Crystal record: Fe3Cu3Al2 (R-3m)

The starting structure is that of Cu3Al (Fm-3m), with half of the Cu replaced by Fe in one ordered arrangement.

We optimised the atoms and lattice with plane-wave PBEsol in VASP, keeping the symmetry. For comparison we relaxed it with the machine-learned potential SevenNet-0.

Computing times, on virtual CPUs of a shared server
Method | k-points | One run
PBEsol (VASP) | 10×10×10 | 2.5 min on 12 CPUs
SevenNet-0 | n/a | under 1 s on 1 CPU
One run is the wall time to compute the 8-atom cell from scratch, at fixed geometry with those k-points, plus any analysis of its bands, orbitals and charges, which differs between methods.

The density of states is a broadened average over interpolated bands, and can be 20% or more from the value at the Fermi level itself. The spins were started parallel, and another order may lie lower.

The crystal is trigonal (R-3m). Its primitive cell in JSON:
{"lattice_angstrom": [[2.0351, 3.525, 0.0], [-2.0351, 3.525, 0.0], [0.0, -2.35, 6.591]], "species": ["Al", "Al", "Fe", "Fe", "Fe", "Cu", "Cu", "Cu"], "fractional": [[0.2477, 0.2477, 0.7432], [0.7523, 0.7523, 0.2568], [0.6279, 0.6279, 0.8837], [0.3721, 0.3721, 0.1163], [0.5, 0.5, 0.5], [0.0, 0.0, 0.0], [0.1219, 0.1219, 0.3657], [0.8781, 0.8781, 0.6343]]}

Property | PBEsol | SevenNet-0
Formation energy (eV/atom) | −0.048 | −0.094
Bulk modulus (GPa) | n/a | 133
Density of states within 0.4 eV of E_F (states/eV per atom) | 0.81 | n/a

At 0 K, SevenNet-0 finds it unstable, with imaginary vibration in a supercell of 32 atoms (down to 33i cm⁻¹).